Crystal record: C22H24Se4 (P-1)

This crystal was modelled from C22H24S4 (P-1) by replacing S by Se. The last r2SCAN+D3(BJ) run on this cell left a force of 0.11 eV/Å, so it isn't at rest in the electronic state that this run found.

How was it computed?
We optimised the atoms and lattice with plane-wave r2SCAN+D3(BJ) in our DFT code, keeping the symmetry. We then ran G0W0@PBE (VASP) on the result.

Computing times, on virtual CPUs of a shared AMD EPYC server
Method | k-points | One run
r2SCAN+D3(BJ) (our DFT code) | 4×2×2 | 68 s on 4 CPUs
r2SCAN+rVV10 (our DFT code) | 4×2×2 | 36 s on 6 CPUs
DD-r2SCANH (our DFT code) | 2×1×1 | 61 s on 4 CPUs
HSE06+D3(BJ) (our DFT code) | 3×2×2 | 82 s on 8 CPUs
G0W0@PBE (VASP) | 2×1×1 | not given
One run is the wall time to compute the 100-atom cell from scratch, at fixed geometry with those k-points, plus any analysis of its bands, orbitals and charges, which differs between methods. One run of DD-r2SCANH (our DFT code) leaves out the run for its permittivity. Semilocal runs correct the energies, forces and stresses of HSE06+D3(BJ) (our DFT code) for a coarse k-mesh, and a single run's time leaves them out.

The G0W0@PBE gap is rough, as its basis and k-mesh aren't fully converged. The formation energy's elemental references include diamond-cubic C.

What does the calculation predict?
Band gap (eV): r2SCAN+D3(BJ) gives 1.57, G0W0@PBE gives 3.01
Formation energy (eV/atom): r2SCAN+D3(BJ) gives −0.037
Volume per atom (Å³): r2SCAN+D3(BJ) gives 10.41
Harmonic-mean hole mass (m_e): r2SCAN+D3(BJ) gives 1.88

In r2SCAN+D3(BJ) the gap is direct; the valence edge is mainly Se p and C p; the conduction edge is mainly Se p and C p. The machine-learned potential SevenNet-l3i5+D3(BJ) has no result, as it relaxes the crystal to another structure.

What is known of its stability?
At 0 K, r2SCAN+D3(BJ) finds a vibration that is very soft or unstable.

Where are the atoms?
The crystal is triclinic (P-1). Its primitive cell in extended XYZ format, in Å:
100
Lattice="6.2291 0.1401 0.0277 0.4402 10.5867 0.1139 0.4299 1.0939 15.8134" pbc="T T T"
H 5.313 7.724 1.95
H 1.786 4.097 14.005
H 6.074 6.972 0.559
H 1.025 4.848 15.396
H 0.474 8.362 1.152
H 6.625 3.459 14.803
H 2.808 7.134 1.227
H 4.291 4.686 14.728
H 1.927 5.741 0.591
H 5.172 6.079 15.364
H 2.91 5.564 2.038
H 4.189 6.257 13.917
H 0.979 4.704 3.405
H 6.12 7.117 12.55
H 6.243 4.858 1.948
H 0.856 6.963 14.006
H 5.648 5.676 3.403
H 1.451 6.145 12.552
H 4.417 8.795 14.879
H 2.683 3.025 1.076
H 4.557 10.367 15.677
H 2.542 1.453 0.278
H 5.782 9.854 14.511
H 1.318 1.967 1.444
H 4.958 1.489 13.225
H 2.141 10.331 2.73
H 3.589 1.931 14.234
H 3.51 9.89 1.721
H 3.406 1.833 12.479
H 3.693 9.988 3.476
H 1.814 10.91 13.186
H 5.285 0.911 2.769
H 2.254 11.011 14.893
H 4.845 0.81 1.062
H 2.06 9.434 14.136
H 5.04 2.387 1.819
H 3.978 7.851 5.761
H 3.122 3.97 10.194
H 3.371 6.586 3.774
H 3.728 5.235 12.181
H 5.726 8.57 3.787
H 1.373 3.25 12.168
H 6.794 9.332 10.133
H 0.305 2.489 5.822
H 6.184 10.589 12.122
H 0.915 1.232 3.833
H 2.33 8.694 12.162
H 4.769 3.126 3.793
C 0.824 10.71 7.528
C 6.275 1.11 8.427
C 0.84 9.032 5.311
C 6.259 2.789 10.644
C 2.106 8.888 5.882
C 4.993 2.933 10.073
C 3.001 7.991 5.314
C 4.098 3.83 10.641
C 2.644 7.276 4.179
C 4.455 4.545 11.776
C 1.392 7.419 3.579
C 5.708 4.402 12.376
C 0.487 8.303 4.179
C 6.612 3.518 11.776
C 1.006 6.61 2.34
C 6.094 5.211 13.615
C 2.242 6.244 1.508
C 4.857 5.577 14.447
C 0.313 5.311 2.79
C 6.786 6.51 13.165
C 6.275 7.54 1.47
C 0.824 4.281 14.485
C 3.696 6.374 8.439
C 3.403 5.447 7.516
C 3.668 8.102 10.61
C 3.431 3.719 5.345
C 4.927 8.266 10.032
C 2.172 3.555 5.923
C 5.824 9.172 10.586
C 1.275 2.649 5.369
C 5.469 9.888 11.716
C 1.63 1.932 4.239
C 4.218 9.731 12.318
C 2.881 2.089 3.637
C 3.319 8.832 11.744
C 3.78 2.988 4.211
C 3.906 10.487 13.605
C 3.193 1.334 2.35
C 2.42 10.451 13.97
C 4.679 1.37 1.985
C 3.882 1.371 13.344
C 3.217 10.45 2.611
C 4.715 9.836 14.736
C 2.385 1.985 1.219
Se 5.862 10.401 6.134
Se 1.238 1.42 9.821
Se 2.553 9.939 7.388
Se 4.546 1.882 8.567
Se 2.462 6.892 9.79
Se 4.638 4.929 6.165
Se 5.383 7.237 8.517
Se 1.717 4.583 7.438